Relaxed structures: KSbF6

Films of KSbF6 with (001) faces were cut to different thicknesses. Each has the bulk's composition, and bare surfaces. The in-plane lattice was held at the bulk's, and all atoms relaxed.

KSbF6 (Fm-3m), relaxed in PBEsol+D3(BJ) (SIESTA):
{"group": "Fm-3m", "cell": {"a": 8.979}, "sites": [["F", "24e", 0, 0, 0.215], ["K", "4b", 0, 0, 0.5], ["Sb", "4a", 0, 0, 0]]}

The (001) surface of KSbF6 (Fm-3m), 4.5 Å film, relaxed in PBEsol (VASP):
8
Lattice="6.3985 0 0 0 6.3985 0 0 0 16.8124" pbc="T T F"
F 3.199 3.199 6.517
K 0 0 8.406
F 1.841 1.841 8.406
F 4.558 1.841 8.406
Sb 3.199 3.199 8.406
F 1.841 4.558 8.406
F 4.558 4.558 8.406
F 3.199 3.199 10.295

The (001) surface of KSbF6 (Fm-3m), 4.5 Å film, relaxed in PBEsol+D3(BJ) (SIESTA):
8
Lattice="6.3487 0 0 0 6.3487 0 0 0 16.8124" pbc="T T F"
F 3.174 3.174 6.495
K 0 0 8.406
F 1.796 1.796 8.406
F 4.553 1.796 8.406
Sb 3.174 3.174 8.406
F 1.796 4.553 8.406
F 4.553 4.553 8.406
F 3.174 3.174 10.317

The (001) surface of KSbF6 (Fm-3m), 9.0 Å film, relaxed in PBEsol (VASP):
16
Lattice="6.3985 0 0 0 6.3985 0 0 0 21.3368" pbc="T T F"
F 3.199 3.199 6.392
F 1.846 1.846 8.315
F 4.552 1.846 8.315
Sb 3.199 3.199 8.276
F 1.846 4.552 8.315
F 4.552 4.552 8.315
K 0 0 8.543
F 3.199 3.199 10.191
F 0 0 11.146
K 3.199 3.199 12.794
F 1.353 1.353 13.021
F 5.046 1.353 13.021
F 1.353 5.046 13.021
F 5.046 5.046 13.021
Sb 0 0 13.061
F 0 0 14.945

The (001) surface of KSbF6 (Fm-3m), 9.0 Å film, relaxed in PBEsol+D3(BJ) (SIESTA):
16
Lattice="6.3487 0 0 0 6.3487 0 0 0 21.3368" pbc="T T F"
F 3.174 3.174 6.363
F 1.803 1.803 8.318
F 4.546 1.803 8.318
Sb 3.174 3.174 8.269
F 1.803 4.546 8.318
F 4.546 4.546 8.318
K 0 0 8.596
F 3.174 3.174 10.21
F 0 0 11.127
K 3.174 3.174 12.741
F 1.371 1.371 13.018
F 4.977 1.371 13.018
F 1.371 4.977 13.018
F 4.977 4.977 13.018
Sb 0 0 13.068
F 0 0 14.974

The (001) surface of KSbF6 (Fm-3m), 13.6 Å film, relaxed in PBEsol (VASP):
24
Lattice="6.3985 0 0 0 6.3985 0 0 0 25.8613" pbc="T T F"
F 3.199 3.199 6.461
Sb 3.199 3.199 8.348
K 0 0 8.434
F 1.846 1.846 8.374
F 4.552 1.846 8.374
F 1.846 4.552 8.374
F 4.552 4.552 8.374
F 3.199 3.199 10.259
F 0 0 11.024
Sb 0 0 12.931
F 1.348 1.348 12.931
F 5.051 1.348 12.931
K 3.199 3.199 12.931
F 1.348 5.051 12.931
F 5.051 5.051 12.931
F 0 0 14.837
F 3.199 3.199 15.603
K 0 0 17.427
F 1.846 1.846 17.487
F 4.552 1.846 17.487
Sb 3.199 3.199 17.514
F 1.846 4.552 17.487
F 4.552 4.552 17.487
F 3.199 3.199 19.401

The (001) surface of KSbF6 (Fm-3m), 13.6 Å film, relaxed in PBEsol+D3(BJ) (SIESTA):
24
Lattice="6.3487 0 0 0 6.3487 0 0 0 25.8613" pbc="T T F"
F 3.174 3.174 6.52
Sb 3.174 3.174 8.429
K 0 0 8.474
F 1.803 1.803 8.459
F 4.546 1.803 8.459
F 1.803 4.546 8.459
F 4.546 4.546 8.459
F 3.174 3.174 10.363
F 0 0 10.999
Sb 0 0 12.931
F 1.364 1.364 12.931
F 4.984 1.364 12.931
K 3.174 3.174 12.931
F 1.364 4.984 12.931
F 4.984 4.984 12.931
F 0 0 14.862
F 3.174 3.174 15.498
K 0 0 17.387
F 1.803 1.803 17.402
F 4.546 1.803 17.402
Sb 3.174 3.174 17.432
F 1.803 4.546 17.402
F 4.546 4.546 17.402
F 3.174 3.174 19.342
